Relaxed structures: Mg4Zn4S5Te3

One point defect at a time was put into Mg4Zn4S5Te3: Te vacancy (site 1 of 3); Zn-on-Te antisite (site 2 of 3); Te interstitial. The perfect cell has 64 atoms. Its lattice was held, and the atoms relaxed.

Mg4Zn4S5Te3 (P3m1), relaxed in HSE06:
{"group": "P3m1", "cell": {"a": 4.111, "c": 27.125}, "sites": [["Mg", "1a", 0, 0, 0.0021], ["Mg", "1a", 0, 0, 0.5148], ["Mg", "1b", "1/3", "2/3", 0.7434], ["Mg", "1c", "2/3", "1/3", 0.2307], ["S", "1a", 0, 0, 0.9116], ["S", "1b", "1/3", "2/3", 0.0291], ["S", "1b", "1/3", "2/3", 0.6532], ["S", "1c", "2/3", "1/3", 0.1404], ["S", "1c", "2/3", "1/3", 0.5419], ["Te", "1a", 0, 0, 0.4119], ["Te", "1b", "1/3", "2/3", 0.2767], ["Te", "1c", "2/3", "1/3", 0.7894], ["Zn", "1b", "1/3", "2/3", 0.1156], ["Zn", "1b", "1/3", "2/3", 0.3735], ["Zn", "1c", "2/3", "1/3", 0.6284], ["Zn", "1c", "2/3", "1/3", 0.8869]]}

Mg4Zn4S5Te3 (P3m1), relaxed in PBEsol:
{"group": "P3m1", "cell": {"a": 4.072, "c": 26.976}, "sites": [["Mg", "1a", 0, 0, 0.0019], ["Mg", "1a", 0, 0, 0.5148], ["Mg", "1b", "1/3", "2/3", 0.2302], ["Mg", "1c", "2/3", "1/3", 0.7432], ["S", "1a", 0, 0, 0.9111], ["S", "1b", "1/3", "2/3", 0.1396], ["S", "1b", "1/3", "2/3", 0.5424], ["S", "1c", "2/3", "1/3", 0.0295], ["S", "1c", "2/3", "1/3", 0.6524], ["Te", "1a", 0, 0, 0.4116], ["Te", "1b", "1/3", "2/3", 0.7904], ["Te", "1c", "2/3", "1/3", 0.2776], ["Zn", "1b", "1/3", "2/3", 0.6285], ["Zn", "1b", "1/3", "2/3", 0.8872], ["Zn", "1c", "2/3", "1/3", 0.1155], ["Zn", "1c", "2/3", "1/3", 0.3735]]}

A neutral Te vacancy (site 1 of 3) in Mg4Zn4S5Te3 (P3m1), 64-atom cell, relaxed in HSE06:
{"group": "P3m1", "cell": {"a": 8.221, "c": 27.125}, "sites": [["Mg", "1a", 0, 0, 0.4815], ["Mg", "1a", 0, 0, 0.9969], ["Mg", "1b", "1/3", "2/3", 0.2578], ["Mg", "1c", "2/3", "1/3", 0.7639], ["Mg", "3d", 0.166, 0.332, 0.7684], ["Mg", "3d", 0.3329, 0.1665, 0.2575], ["Mg", "3d", 0.5001, 0.0001, 0.9975], ["Mg", "3d", 0.501, 0.002, 0.4894], ["S", "1a", 0, 0, 0.0881], ["S", "1b", "1/3", "2/3", 0.3489], ["S", "1b", "1/3", "2/3", 0.9705], ["S", "1c", "2/3", "1/3", 0.4597], ["S", "1c", "2/3", "1/3", 0.8559], ["S", "3d", 0.1664, 0.3328, 0.4607], ["S", "3d", 0.1667, 0.3334, 0.8589], ["S", "3d", 0.3327, 0.1663, 0.3483], ["S", "3d", 0.3342, 0.1671, 0.9699], ["S", "3d", 0.5001, 0.0001, 0.0884], ["Te", "1b", "1/3", "2/3", 0.7227], ["Te", "1c", "2/3", "1/3", 0.2115], ["Te", "3d", 0.1668, 0.3337, 0.2113], ["Te", "3d", 0.3278, 0.1639, 0.7201], ["Te", "3d", 0.5041, 0.0082, 0.591], ["Zn", "1b", "1/3", "2/3", 0.6242], ["Zn", "1b", "1/3", "2/3", 0.8835], ["Zn", "1c", "2/3", "1/3", 0.1134], ["Zn", "1c", "2/3", "1/3", 0.3735], ["Zn", "3d", 0.1664, 0.3328, 0.3734], ["Zn", "3d", 0.1666, 0.3333, 0.1132], ["Zn", "3d", 0.2652, 0.1326, 0.6228], ["Zn", "3d", 0.3348, 0.1674, 0.8829]]}

A neutral Te vacancy (site 1 of 3) in Mg4Zn4S5Te3 (P3m1), 64-atom cell, relaxed in PBEsol:
{"group": "P3m1", "cell": {"a": 8.144, "c": 26.976}, "sites": [["Mg", "1a", 0, 0, 0.7634], ["Mg", "1b", "1/3", "2/3", 0.4855], ["Mg", "1b", "1/3", "2/3", 0.9969], ["Mg", "1c", "2/3", "1/3", 0.2589], ["Mg", "3d", 0.0022, 0.5011, 0.7683], ["Mg", "3d", 0.167, 0.334, 0.258], ["Mg", "3d", 0.3317, 0.1658, 0.4895], ["Mg", "3d", 0.3332, 0.1666, 0.9975], ["S", "1a", 0, 0, 0.4594], ["S", "1a", 0, 0, 0.8559], ["S", "1b", "1/3", "2/3", 0.0886], ["S", "1c", "2/3", "1/3", 0.3505], ["S", "1c", "2/3", "1/3", 0.9698], ["S", "3d", 0, 0.5, 0.8593], ["S", "3d", 0.0012, 0.5006, 0.4609], ["S", "3d", 0.1662, 0.3323, 0.9692], ["S", "3d", 0.167, 0.334, 0.3493], ["S", "3d", 0.3332, 0.1666, 0.0889], ["Te", "1a", 0, 0, 0.2107], ["Te", "1c", "2/3", "1/3", 0.7217], ["Te", "3d", 0.1696, 0.3392, 0.7181], ["Te", "3d", 0.3238, 0.1619, 0.5916], ["Te", "3d", 0.5005, 0.0009, 0.2105], ["Zn", "1a", 0, 0, 0.1133], ["Zn", "1a", 0, 0, 0.3736], ["Zn", "1c", "2/3", "1/3", 0.6238], ["Zn", "1c", "2/3", "1/3", 0.8833], ["Zn", "3d", 0, 0.5, 0.1131], ["Zn", "3d", 0.0017, 0.5009, 0.374], ["Zn", "3d", 0.1659, 0.3318, 0.8827], ["Zn", "3d", 0.2032, 0.4064, 0.6217]]}

A neutral Te vacancy (site 1 of 3) in Mg4Zn4S5Te3 (P3m1), 64-atom cell, relaxed in r2SCAN:
{"group": "P3m1", "cell": {"a": 8.2, "c": 27.054}, "sites": [["Mg", "1a", 0, 0, 0.7637], ["Mg", "1b", "1/3", "2/3", 0.4826], ["Mg", "1b", "1/3", "2/3", 0.9969], ["Mg", "1c", "2/3", "1/3", 0.258], ["Mg", "3d", 0.0016, 0.5008, 0.7684], ["Mg", "3d", 0.1669, 0.3338, 0.2575], ["Mg", "3d", 0.3315, 0.1658, 0.4893], ["Mg", "3d", 0.3332, 0.1666, 0.9974], ["S", "1a", 0, 0, 0.4594], ["S", "1a", 0, 0, 0.856], ["S", "1b", "1/3", "2/3", 0.0883], ["S", "1c", "2/3", "1/3", 0.3494], ["S", "1c", "2/3", "1/3", 0.9702], ["S", "3d", 0.0007, 0.5003, 0.4606], ["S", "3d", 0.1662, 0.3324, 0.9697], ["S", "3d", 0.167, 0.334, 0.3486], ["S", "3d", 0.3332, 0.1666, 0.0886], ["S", "3d", 0.5, 0.0001, 0.8591], ["Te", "1a", 0, 0, 0.2112], ["Te", "1c", "2/3", "1/3", 0.7225], ["Te", "3d", 0.1694, 0.3388, 0.7196], ["Te", "3d", 0.3253, 0.1627, 0.5912], ["Te", "3d", 0.5003, 0.0005, 0.211], ["Zn", "1a", 0, 0, 0.1134], ["Zn", "1a", 0, 0, 0.3736], ["Zn", "1c", "2/3", "1/3", 0.6241], ["Zn", "1c", "2/3", "1/3", 0.8836], ["Zn", "3d", 0, 0.5, 0.1132], ["Zn", "3d", 0.0009, 0.5005, 0.3736], ["Zn", "3d", 0.1659, 0.3319, 0.883], ["Zn", "3d", 0.202, 0.404, 0.6226]]}

A neutral Zn-on-Te antisite (site 2 of 3) in Mg4Zn4S5Te3 (P3m1), 64-atom cell, relaxed in HSE06:
{"group": "P3m1", "cell": {"a": 8.221, "c": 27.125}, "sites": [["Mg", "1a", 0, 0, 0.7695], ["Mg", "1b", "1/3", "2/3", 0.4861], ["Mg", "1b", "1/3", "2/3", 0.9979], ["Mg", "1c", "2/3", "1/3", 0.2565], ["Mg", "3d", 0.0011, 0.5006, 0.7689], ["Mg", "3d", 0.1549, 0.3099, 0.2612], ["Mg", "3d", 0.3333, 0.1667, 0.4868], ["Mg", "3d", 0.3366, 0.1683, 0.9954], ["S", "1a", 0, 0, 0.4603], ["S", "1a", 0, 0, 0.8594], ["S", "1b", "1/3", "2/3", 0.0887], ["S", "1c", "2/3", "1/3", 0.3474], ["S", "1c", "2/3", "1/3", 0.9674], ["S", "3d", 0.0011, 0.5006, 0.8586], ["S", "3d", 0.1669, 0.3339, 0.3503], ["S", "3d", 0.1671, 0.3342, 0.97], ["S", "3d", 0.343, 0.1715, 0.0852], ["S", "3d", 0.5005, 0.0009, 0.4599], ["Te", "1b", "1/3", "2/3", 0.5887], ["Te", "1c", "2/3", "1/3", 0.7237], ["Te", "3d", 0.0058, 0.5029, 0.2118], ["Te", "3d", 0.1663, 0.3326, 0.7233], ["Te", "3d", 0.3337, 0.1668, 0.5891], ["Zn", "1a", 0, 0, 0.1097], ["Zn", "1a", 0, 0, 0.1958], ["Zn", "1a", 0, 0, 0.3741], ["Zn", "1c", "2/3", "1/3", 0.6274], ["Zn", "1c", "2/3", "1/3", 0.8818], ["Zn", "3d", 0.1668, 0.3335, 0.6269], ["Zn", "3d", 0.1671, 0.3342, 0.8837], ["Zn", "3d", 0.501, 0.0021, 0.3737], ["Zn", "3d", 0.5025, 0.005, 0.1107]]}

A neutral Zn-on-Te antisite (site 2 of 3) in Mg4Zn4S5Te3 (P3m1), 64-atom cell, relaxed in PBEsol:
{"group": "P3m1", "cell": {"a": 8.144, "c": 26.976}, "sites": [["Mg", "1a", 0, 0, 0.77], ["Mg", "1b", "1/3", "2/3", 0.4857], ["Mg", "1b", "1/3", "2/3", 0.9983], ["Mg", "1c", "2/3", "1/3", 0.2563], ["Mg", "3d", 0.0014, 0.5007, 0.7694], ["Mg", "3d", 0.1519, 0.3037, 0.2609], ["Mg", "3d", 0.3333, 0.1666, 0.4866], ["Mg", "3d", 0.3364, 0.1682, 0.9959], ["S", "1a", 0, 0, 0.4595], ["S", "1a", 0, 0, 0.8605], ["S", "1b", "1/3", "2/3", 0.0894], ["S", "1c", "2/3", "1/3", 0.3476], ["S", "1c", "2/3", "1/3", 0.9675], ["S", "3d", 0.0012, 0.5006, 0.8597], ["S", "3d", 0.167, 0.3341, 0.3505], ["S", "3d", 0.1671, 0.3341, 0.97], ["S", "3d", 0.3415, 0.1707, 0.0862], ["S", "3d", 0.5005, 0.001, 0.459], ["Te", "1b", "1/3", "2/3", 0.5887], ["Te", "1c", "2/3", "1/3", 0.7231], ["Te", "3d", 0.0074, 0.5037, 0.2108], ["Te", "3d", 0.1662, 0.3325, 0.7224], ["Te", "3d", 0.3338, 0.1669, 0.5893], ["Zn", "1a", 0, 0, 0.1093], ["Zn", "1a", 0, 0, 0.1949], ["Zn", "1a", 0, 0, 0.3735], ["Zn", "1c", "2/3", "1/3", 0.6274], ["Zn", "1c", "2/3", "1/3", 0.8822], ["Zn", "3d", 0.1668, 0.3336, 0.6267], ["Zn", "3d", 0.1671, 0.3341, 0.8841], ["Zn", "3d", 0.5009, 0.0019, 0.3732], ["Zn", "3d", 0.5022, 0.0044, 0.1111]]}

A neutral Zn-on-Te antisite (site 2 of 3) in Mg4Zn4S5Te3 (P3m1), 64-atom cell, relaxed in r2SCAN:
{"group": "P3m1", "cell": {"a": 8.2, "c": 27.054}, "sites": [["Mg", "1a", 0, 0, 0.7696], ["Mg", "1b", "1/3", "2/3", 0.486], ["Mg", "1b", "1/3", "2/3", 0.998], ["Mg", "1c", "2/3", "1/3", 0.2564], ["Mg", "3d", 0.0011, 0.5005, 0.769], ["Mg", "3d", 0.1546, 0.3092, 0.2606], ["Mg", "3d", 0.3333, 0.1667, 0.4867], ["Mg", "3d", 0.3362, 0.1681, 0.9957], ["S", "1a", 0, 0, 0.4599], ["S", "1a", 0, 0, 0.8598], ["S", "1b", "1/3", "2/3", 0.0889], ["S", "1c", "2/3", "1/3", 0.3475], ["S", "1c", "2/3", "1/3", 0.9676], ["S", "3d", 0.0011, 0.5005, 0.859], ["S", "3d", 0.1669, 0.3339, 0.3501], ["S", "3d", 0.1671, 0.3341, 0.97], ["S", "3d", 0.3423, 0.1712, 0.0857], ["S", "3d", 0.5004, 0.0009, 0.4594], ["Te", "1b", "1/3", "2/3", 0.5889], ["Te", "1c", "2/3", "1/3", 0.7235], ["Te", "3d", 0.0056, 0.5028, 0.2112], ["Te", "3d", 0.1663, 0.3327, 0.723], ["Te", "3d", 0.3337, 0.1668, 0.5893], ["Zn", "1a", 0, 0, 0.1113], ["Zn", "1a", 0, 0, 0.1968], ["Zn", "1a", 0, 0, 0.3739], ["Zn", "1c", "2/3", "1/3", 0.6274], ["Zn", "1c", "2/3", "1/3", 0.8822], ["Zn", "3d", 0.1667, 0.3335, 0.6269], ["Zn", "3d", 0.1671, 0.3342, 0.884], ["Zn", "3d", 0.5009, 0.0017, 0.3735], ["Zn", "3d", 0.5027, 0.0053, 0.1106]]}

A neutral Te interstitial in Mg4Zn4S5Te3 (P3m1), 64-atom cell, relaxed in HSE06:
65
Lattice="8.2215 0 0 -4.1108 7.12 0 0 0 27.1252" pbc="T T T"
S 4.406 0.078 2.085
S 6.188 3.348 2.148
S 3.925 6.971 2.168
S 2.15 3.397 2.374
Zn -2.749 5.365 2.657
Zn 4.26 2.349 2.822
Zn 2.003 5.814 2.981
Zn 1.032 1.557 3.483
Te -1.292 6.735 4.241
Te -0.041 2.572 5.693
Te 4.205 2.56 5.702
Te 2.063 6.077 5.671
Te -2.211 6.19 6.798
Mg 6.192 1.308 7.039
Mg 0.108 4.883 7.101
Mg 2.074 1.702 7.185
Mg 3.841 4.743 7.176
S 6.194 1.323 9.495
S 0.073 4.866 9.547
S 2.09 1.437 9.613
S 4.08 4.861 9.593
Zn -2.019 6.105 10.106
Zn 0.018 2.53 10.225
Zn 4.151 2.522 10.244
Zn 2.07 6.077 10.225
S -2.04 6.07 12.46
S 2.065 6.067 12.549
S -0.001 2.503 12.55
S 4.148 2.498 12.567
Mg 0.021 0.122 13.212
Mg 4.113 0.119 13.225
Mg -2.038 3.713 13.23
Mg 2.071 3.681 13.215
Te -0.009 0.049 15.975
Te 4.098 0.048 15.983
Te -2.065 3.619 15.988
Te 2.046 3.611 15.984
Zn 2.043 1.234 16.989
Zn 6.156 1.237 16.983
Zn -0.009 4.795 16.998
Zn 4.099 4.798 16.996
Te 2.027 1.16 19.592
Te 6.137 1.181 19.593
Te -0.04 4.743 19.599
Te 4.09 4.742 19.6
Mg -0.019 2.362 20.799
Mg 4.07 2.361 20.803
Mg -2.087 5.918 20.849
Mg 2.024 5.917 20.801
S -0.029 2.319 23.223
S 4.051 2.316 23.228
S 2.006 5.868 23.223
S -2.101 5.869 23.278
Zn 6.127 1.132 23.807
Zn 2.006 1.133 23.897
Zn -0.029 4.673 23.899
Zn 4.043 4.676 23.888
S 6.113 1.118 26.113
S 1.99 1.097 26.241
S -0.039 4.643 26.236
S 4.016 4.653 26.222
Mg -0.027 7.037 26.823
Mg 6.088 3.458 26.878
Mg 4.007 7.042 26.854
Mg 1.991 3.446 27.027

A neutral Te interstitial in Mg4Zn4S5Te3 (P3m1), 64-atom cell, relaxed in PBEsol:
65
Lattice="8.1436 0 0 -4.0718 7.0525 0 0 0 26.9759" pbc="T T T"
S 4.373 0.055 2.119
S 6.18 3.274 2.163
S 3.905 6.876 2.171
S 2.144 3.341 2.381
Zn -2.707 5.274 2.66
Zn 4.24 2.326 2.824
Zn 2.013 5.713 2.953
Zn 1.055 1.5 3.487
Te -1.274 6.643 4.251
Te 4.157 2.516 5.624
Te -0.116 2.627 5.554
Te 2.083 6.045 5.594
Te -2.212 6.16 6.843
Mg 6.148 1.314 7.011
Mg 1.976 1.761 7.099
Mg 3.785 4.666 7.144
Mg 0.137 4.881 7.054
S 6.14 1.337 9.461
S 2.069 1.47 9.54
S 0.086 4.843 9.5
S 4.039 4.835 9.557
Zn -1.996 6.084 9.989
Zn 0.027 2.537 10.167
Zn 4.107 2.523 10.183
Zn 2.054 6.042 10.167
S -2.019 6.044 12.33
S -0.002 2.507 12.468
S 4.112 2.495 12.483
S 2.048 6.036 12.468
Mg 0.031 0.145 13.127
Mg 4.069 0.137 13.144
Mg -2.019 3.719 13.142
Mg 2.055 3.67 13.136
Te -0.006 0.046 15.886
Te 4.054 0.044 15.898
Te -2.047 3.586 15.896
Te 2.025 3.577 15.902
Zn 2.021 1.222 16.894
Zn 6.097 1.224 16.872
Zn -0.011 4.747 16.903
Zn 4.06 4.752 16.9
Te 2.005 1.141 19.464
Te 6.078 1.165 19.451
Te -0.04 4.691 19.471
Te 4.051 4.693 19.471
Mg -0.023 2.331 20.701
Mg 4.033 2.331 20.699
Mg 2.004 5.86 20.698
Mg -2.066 5.855 20.752
S -0.035 2.277 23.126
S 4.009 2.273 23.125
S 1.984 5.792 23.122
S -2.085 5.794 23.181
Zn 6.061 1.1 23.689
Zn 1.984 1.104 23.774
Zn -0.032 4.612 23.777
Zn 4.002 4.612 23.763
S 6.039 1.084 25.976
S 1.964 1.07 26.095
S -0.045 4.575 26.092
S 3.971 4.585 26.075
Mg 6.022 3.406 26.746
Mg -0.043 6.944 26.7
Mg 3.964 6.952 26.713
Mg 1.968 3.395 26.892

A neutral Te interstitial in Mg4Zn4S5Te3 (P3m1), 64-atom cell, relaxed in r2SCAN:
65
Lattice="8.2 0 0 -4.1 7.1014 0 0 0 27.0545" pbc="T T T"
S 4.401 0.079 2.085
S 6.171 3.332 2.147
S 3.905 6.947 2.158
S 2.14 3.382 2.374
Zn -2.767 5.335 2.647
Zn 4.248 2.348 2.825
Zn 2 5.787 2.968
Zn 1.038 1.533 3.476
Te -1.302 6.692 4.222
Te -0.044 2.587 5.649
Te 2.083 6.074 5.64
Te 4.198 2.559 5.672
Te -2.188 6.179 6.818
Mg 6.187 1.318 7.017
Mg 0.136 4.879 7.083
Mg 2.062 1.715 7.159
Mg 3.842 4.734 7.16
S 6.179 1.327 9.475
S 0.08 4.856 9.532
S 2.084 1.448 9.593
S 4.063 4.85 9.581
Zn -2.014 6.097 10.07
Zn 0.021 2.532 10.203
Zn 4.138 2.522 10.222
Zn 2.065 6.067 10.203
S -2.035 6.061 12.413
S -0.003 2.503 12.515
S 4.138 2.496 12.532
S 2.06 6.059 12.513
Mg 0.022 0.128 13.178
Mg 4.101 0.124 13.191
Mg -2.033 3.713 13.195
Mg 2.066 3.677 13.181
Te -0.008 0.049 15.941
Te 4.086 0.048 15.95
Te -2.06 3.61 15.953
Te 2.04 3.603 15.951
Zn 2.037 1.232 16.946
Zn 6.14 1.234 16.936
Zn -0.01 4.784 16.954
Zn 4.088 4.786 16.952
Te 2.021 1.156 19.534
Te 6.122 1.176 19.532
Te -0.039 4.729 19.541
Te 4.08 4.729 19.541
Mg -0.02 2.354 20.746
Mg 4.061 2.353 20.748
Mg 2.019 5.9 20.747
Mg -2.081 5.901 20.796
S -0.031 2.307 23.17
S 4.038 2.303 23.173
S -2.097 5.847 23.225
S 1.999 5.845 23.17
Zn 6.108 1.123 23.745
Zn 1.999 1.124 23.837
Zn -0.03 4.655 23.839
Zn 4.03 4.656 23.826
S 6.091 1.109 26.039
S 4.002 4.633 26.147
S 1.981 1.09 26.169
S -0.042 4.624 26.164
Mg 6.069 3.444 26.805
Mg -0.034 7.012 26.752
Mg 3.993 7.016 26.776
Mg 1.983 3.432 26.958
